Relaxed structures: C6H8O4

In C6H8O4 at 4 GPa, every O atom was replaced by S, Se or Te. Each began in the structure of C6H8O4, and the atoms and the lattice relaxed at 4 GPa within its symmetry.

C6H8O4 (P1), at 4 GPa, relaxed in r2SCAN+D3(BJ) (our DFT code):
18
Lattice="-4.1663 -0.173 0.0147 -0.4488 0.6486 4.1167 -1.3777 7.5859 -0.4123" pbc="T T T"
H -3.044 6.505 -0.136
O -4.064 5.098 0.139
H -2.315 2.056 0.197
O -4.753 2.979 0.17
O -2.485 7.153 0.329
H -3.702 0.628 0.505
H -1.985 0.436 1.724
H -3.285 3.585 1.822
H -2.097 5.941 1.975
O -2.414 1.075 2.349
H -0.602 2.092 2.262
C -2.544 3.896 2.537
C -1.958 5.089 2.62
C -1.356 1.763 2.982
H -5.603 7.555 3.043
C -2.006 3 3.583
C -5.208 4.886 3.76
C -0.657 0.87 3.982

C6H8O4 (P1), at 4 GPa, relaxed in r2SCAN+D4 (VASP):
18
Lattice="-4.1547 -0.1687 0.0056 -0.4396 0.6571 4.1056 -1.3831 7.5979 -0.4011" pbc="T T T"
H -3.06 6.505 -0.111
O -4.052 5.116 0.135
H -2.315 2.059 0.2
O -4.74 2.99 0.166
O -2.501 7.166 0.344
H -3.691 0.63 0.505
H -1.972 0.439 1.711
H -3.276 3.598 1.81
H -2.091 5.958 1.966
O -2.403 1.085 2.334
H -0.585 2.105 2.256
C -2.534 3.909 2.528
C -1.95 5.105 2.611
C -1.343 1.775 2.974
H -5.59 7.578 3.04
C -1.998 3.01 3.572
C -5.189 4.908 3.741
C -0.649 0.879 3.975

C6H8S4 (P1), at 4 GPa, relaxed in r2SCAN+D3(BJ) (our DFT code):
18
Lattice="-4.78 -0.1364 0.4167 -0.9175 1.1932 4.6577 -1.6693 8.7852 0.5052" pbc="T T T"
H -3.975 1.035 0.465
H -2.211 2.07 0.571
S -5.092 3.365 0.904
H -2.893 7.496 1.161
S -2.282 8.544 1.747
H -2.366 0.681 2.26
H -1.391 3 2.745
S -3.232 1.475 2.951
H -4.242 4.327 3.084
H -3.601 6.778 3.334
C -1.932 2.563 3.59
C -3.395 4.67 3.659
C -3.048 5.962 3.774
C -2.553 3.695 4.399
C -1.86 6.193 4.561
H -6.993 9.591 4.704
C -5.728 1.605 4.808
S -5.9 7.474 5.319

C6H8S4 (P1), at 4 GPa, relaxed in rVV10 (our DFT code):
18
Lattice="-4.7575 -0.1526 0.4203 -0.9092 1.1973 4.6979 -1.6329 8.8278 0.5105" pbc="T T T"
H -3.94 1.02 0.488
H -2.229 2.082 0.586
S -5.068 3.373 0.943
H -2.844 7.494 1.157
S -2.22 8.54 1.762
H -2.32 0.677 2.28
H -1.373 3.026 2.793
S -3.211 1.47 2.962
H -4.238 4.357 3.111
H -3.567 6.811 3.333
C -1.918 2.577 3.639
C -3.387 4.696 3.697
C -3.024 5.993 3.798
C -2.554 3.71 4.451
C -1.832 6.227 4.591
H -6.905 9.626 4.742
C -5.686 1.591 4.856
S -5.818 7.498 5.321

C6H8S4 (P1), at 4 GPa, relaxed in r2SCAN+D4 (VASP):
18
Lattice="-4.7848 -0.1395 0.4199 -0.9207 1.1874 4.6569 -1.6659 8.7757 0.4983" pbc="T T T"
H -3.979 1.031 0.466
H -2.212 2.066 0.574
S -5.1 3.36 0.903
H -2.882 7.481 1.156
S -2.277 8.533 1.737
H -2.376 0.674 2.261
H -1.396 2.994 2.742
S -3.236 1.469 2.953
H -4.251 4.32 3.086
H -3.6 6.773 3.328
C -1.938 2.555 3.588
C -3.4 4.664 3.66
C -3.049 5.955 3.771
C -2.557 3.688 4.4
C -1.858 6.184 4.555
H -6.996 9.57 4.697
C -5.737 1.593 4.81
S -5.897 7.456 5.31
